Computed properties of CuSnTeSe (R3m)

CuSnTeSe was modelled from AgSnTeSe (R3m; itself made from AgSnSe2 by substitution) by replacing Ag by Cu.

Method
Structure relaxed by PBE in the program Quantum ESPRESSO. Relaxed separately: the machine-learned potential PET-OMat-S.

Computing times, on virtual CPUs of a shared server
Method | k-points | One run
PBE (Quantum ESPRESSO) | 10×10×10 | 2.2 min on 8 CPUs
PET-OMat-S | n/a | under 1 s on 1 CPU
One run is the wall time to compute the 4-atom cell from scratch, at fixed geometry with those k-points, plus any analysis of its bands, orbitals and charges, which differs between methods.

A machine-learned potential finds that this structure, once disturbed, distorts and gains at least 40 meV per atom. The density of states is a broadened average over interpolated bands, and can be 20% or more from the value at the Fermi level itself. The Fermi velocity is from interpolated bands, which at times puts it 10 to 20% too low.

Structure
The crystal is trigonal (R3m). Its primitive cell in fractional coordinates:
a, b, c = 4.067, 4.067, 6.985 Å; α, β, γ = 106.93°, 106.93°, 60°
Se 0.2614 0.2614 0.7843
Cu 0.9953 0.9953 0.9858
Sn 0.5052 0.5052 0.5158
Te 0.738 0.738 0.2141

Properties
Property | Method and value
Formation energy (eV/atom) | PBE gives −0.155, PET-OMat-S gives −0.164
Volume per atom (Å³) | PBE gives 23.56, PET-OMat-S gives 23.55
Bulk modulus (GPa) | PET-OMat-S gives 58
Density of states at E_F (states/eV per atom) | PBE gives 0.40
Mean Fermi velocity (10⁵ m/s) | PBE gives 7.0

It has no band gap in PBE.

Stability
At 0 K, PET-OMat-S finds no imaginary vibration in a supercell of 16 atoms.